Relaxed structures: BiSbTe3

A uniaxial stress strained BiSbTe3 along [11-20]. Positive strain is tensile. The atoms and the rest of the lattice relaxed, so that the only stress is the imposed one.

BiSbTe3 (P3m1), +1.5% uniaxial strain along [11-20], relaxed in r2SCAN+D3(BJ) (VASP):
{"group": "Cm", "cell": {"a": 7.483, "b": 4.402, "c": 30.914, "beta": 90.57}, "sites": [["Bi", "2a", 0.0002, 0, 0.3943], ["Bi", "2a", 0.3333, 0, 0.7349], ["Bi", "2a", 0.5, 0.5, 0.602], ["Sb", "2a", 0.1666, 0.5, 0.0644], ["Sb", "2a", 0.1669, 0.5, 0.265], ["Sb", "2a", "1/3", 0, 0.9391], ["Te", "2a", 0.0002, 0, 0.7909], ["Te", "2a", 0.1661, 0.5, 0.8853], ["Te", "2a", 0.1666, 0.5, 0.6685], ["Te", "2a", 0.167, 0.5, 0.4504], ["Te", "2a", 0.333, 0, 0.5461], ["Te", "2a", 0.3334, 0, 0.3277], ["Te", "2a", 0.3337, 0, 0.1183], ["Te", "2a", 0.4997, 0.5, 0.2114], ["Te", "2a", 0.4999, 0.5, 0.0018]]}

BiSbTe3 (P3m1), +1.5% uniaxial strain along [11-20], relaxed in rev-vdW-DF2 (VASP):
{"group": "Cm", "cell": {"a": 7.545, "b": 4.437, "c": 30.325, "beta": 90.56}, "sites": [["Bi", "2a", 0.0002, 0, 0.3958], ["Bi", "2a", 0.3335, 0, 0.7361], ["Bi", "2a", 0.4998, 0.5, 0.6006], ["Sb", "2a", 0.1666, 0.5, 0.2637], ["Sb", "2a", 0.1668, 0.5, 0.0659], ["Sb", "2a", 0.3332, 0, 0.9375], ["Te", "2a", 0.0002, 0, 0.7939], ["Te", "2a", 0.1662, 0.5, 0.8819], ["Te", "2a", 0.1666, 0.5, 0.6684], ["Te", "2a", 0.1671, 0.5, 0.4537], ["Te", "2a", 0.333, 0, 0.5429], ["Te", "2a", 0.3334, 0, 0.328], ["Te", "2a", 0.3337, 0, 0.1215], ["Te", "2a", 0.4997, 0.5, 0.2083], ["Te", "2a", 0.5, 0.5, 0.0017]]}

BiSbTe3 (P3m1), +3% uniaxial strain along [11-20], relaxed in r2SCAN+D3(BJ) (VASP):
{"group": "Cm", "cell": {"a": 7.457, "b": 4.467, "c": 30.694, "beta": 91.15}, "sites": [["Bi", "2a", 0.0008, 0, 0.3944], ["Bi", "2a", 0.3336, 0, 0.7349], ["Bi", "2a", 0.4998, 0.5, 0.6018], ["Sb", "2a", 0.1664, 0.5, 0.0647], ["Sb", "2a", 0.1672, 0.5, 0.2648], ["Sb", "2a", 0.3328, 0, 0.939], ["Te", "2a", 0.0006, 0, 0.791], ["Te", "2a", 0.1651, 0.5, 0.8852], ["Te", "2a", 0.1666, 0.5, 0.6684], ["Te", "2a", 0.1678, 0.5, 0.4506], ["Te", "2a", 0.3326, 0, 0.5458], ["Te", "2a", 0.3337, 0, 0.3277], ["Te", "2a", 0.334, 0, 0.1186], ["Te", "2a", 0.4994, 0.5, 0.2112], ["Te", "2a", 0.4995, 0.5, 0.0019]]}

BiSbTe3 (P3m1), +3% uniaxial strain along [11-20], relaxed in rev-vdW-DF2 (VASP):
{"group": "Cm", "cell": {"a": 7.516, "b": 4.503, "c": 30.117, "beta": 91.11}, "sites": [["Bi", "2a", 0.3338, 0, 0.7362], ["Bi", "2a", 0.4999, 0.5, 0.6005], ["Bi", "2a", 0.5, 0.5, 0.3959], ["Sb", "2a", 0.1662, 0.5, 0.2636], ["Sb", "2a", 0.167, 0.5, 0.0661], ["Sb", "2a", 0.3334, 0, 0.9374], ["Te", "2a", 0.0001, 0, 0.0017], ["Te", "2a", 0.0005, 0, 0.794], ["Te", "2a", 0.1661, 0.5, 0.8818], ["Te", "2a", 0.1667, 0.5, 0.6684], ["Te", "2a", 0.1669, 0.5, 0.4538], ["Te", "2a", 0.333, 0, 0.5428], ["Te", "2a", 0.3332, 0, 0.328], ["Te", "2a", 0.3341, 0, 0.1216], ["Te", "2a", 0.4992, 0.5, 0.2082]]}

BiSbTe3 (P3m1), +4.5% uniaxial strain along [11-20], relaxed in r2SCAN+D3(BJ) (VASP):
{"group": "Cm", "cell": {"a": 7.429, "b": 4.532, "c": 30.489, "beta": 91.73}, "sites": [["Bi", "2a", 0.0002, 0, 0.3945], ["Bi", "2a", 0.3341, 0, 0.7351], ["Bi", "2a", 0.4997, 0.5, 0.6016], ["Sb", "2a", 0.166, 0.5, 0.2646], ["Sb", "2a", 0.1675, 0.5, 0.0649], ["Sb", "2a", 0.3335, 0, 0.9389], ["Te", "2a", 0.0001, 0, 0.002], ["Te", "2a", 0.0012, 0, 0.7911], ["Te", "2a", 0.1652, 0.5, 0.8851], ["Te", "2a", 0.1667, 0.5, 0.6684], ["Te", "2a", 0.1674, 0.5, 0.4506], ["Te", "2a", 0.3323, 0, 0.5457], ["Te", "2a", 0.3329, 0, 0.3277], ["Te", "2a", 0.3351, 0, 0.1188], ["Te", "2a", 0.4981, 0.5, 0.211]]}

BiSbTe3 (P3m1), +4.5% uniaxial strain along [11-20], relaxed in rev-vdW-DF2 (VASP):
{"group": "Cm", "cell": {"a": 7.483, "b": 4.568, "c": 29.925, "beta": 91.68}, "sites": [["Bi", "2a", 0.0003, 0, 0.396], ["Bi", "2a", 0.3338, 0, 0.7364], ["Bi", "2a", 0.4997, 0.5, 0.6003], ["Sb", "2a", 0.1663, 0.5, 0.2634], ["Sb", "2a", 0.1672, 0.5, 0.0662], ["Sb", "2a", 0.3332, 0, 0.9372], ["Te", "2a", 0, 0, 0.0017], ["Te", "2a", 0.0004, 0, 0.7941], ["Te", "2a", 0.1658, 0.5, 0.8818], ["Te", "2a", 0.1666, 0.5, 0.6684], ["Te", "2a", 0.1671, 0.5, 0.4539], ["Te", "2a", 0.3329, 0, 0.5426], ["Te", "2a", 0.3333, 0, 0.328], ["Te", "2a", 0.3343, 0, 0.1217], ["Te", "2a", 0.4992, 0.5, 0.2081]]}

BiSbTe3 (P3m1), +4.5% uniaxial strain along [11-20], other dimensions held, relaxed in r2SCAN+D3(BJ) (VASP):
{"group": "Cm", "cell": {"a": 7.512, "b": 4.532, "c": 31.109, "beta": 90.0}, "sites": [["Bi", "2a", 0.0057, 0, 0.3969], ["Bi", "2a", 0.3296, 0, 0.2657], ["Bi", "2a", 0.4922, 0.5, 0.6073], ["Sb", "2a", 0.1644, 0.5, 0.9359], ["Sb", "2a", 0.1688, 0.5, 0.7349], ["Sb", "2a", 0.3411, 0, 0.0597], ["Te", "2a", 0.002, 0, 0.9977], ["Te", "2a", 0.0049, 0, 0.7874], ["Te", "2a", 0.1547, 0.5, 0.5525], ["Te", "2a", 0.1675, 0.5, 0.3312], ["Te", "2a", 0.1767, 0.5, 0.1123], ["Te", "2a", 0.3274, 0, 0.8831], ["Te", "2a", 0.3299, 0, 0.673], ["Te", "2a", 0.3429, 0, 0.4515], ["Te", "2a", 0.4922, 0.5, 0.211]]}

BiSbTe3 (P3m1), +4.5% uniaxial strain along [11-20], other dimensions held, relaxed in rev-vdW-DF2 (VASP):
{"group": "Cm", "cell": {"a": 7.572, "b": 4.568, "c": 30.528, "beta": 90.0}, "sites": [["Bi", "2a", 0.0041, 0, 0.3985], ["Bi", "2a", 0.3303, 0, 0.2644], ["Bi", "2a", 0.4961, 0.5, 0.6054], ["Sb", "2a", 0.1633, 0.5, 0.9344], ["Sb", "2a", 0.1699, 0.5, 0.736], ["Sb", "2a", 0.3375, 0, 0.0616], ["Te", "2a", 0.0002, 0, 0.998], ["Te", "2a", 0.0058, 0, 0.7902], ["Te", "2a", 0.1586, 0.5, 0.5488], ["Te", "2a", 0.1671, 0.5, 0.3314], ["Te", "2a", 0.1736, 0.5, 0.116], ["Te", "2a", 0.327, 0, 0.88], ["Te", "2a", 0.3324, 0, 0.6724], ["Te", "2a", 0.3412, 0, 0.4549], ["Te", "2a", 0.493, 0.5, 0.2079]]}
